Relaxed structures: LiPtIn2

In LiPtIn2, every Pt atom was replaced by Rh, Pd or Ir. Each began in the structure of LiPtIn2, and the atoms and the lattice relaxed within its symmetry.

LiPdIn2 (Fm-3m), relaxed in PBE (Quantum ESPRESSO):
{"group": "Fm-3m", "cell": {"a": 6.635}, "sites": [["In", "8c", 0.25, 0.25, 0.25], ["Li", "4a", 0, 0, 0], ["Pd", "4b", 0, 0, 0.5]]}
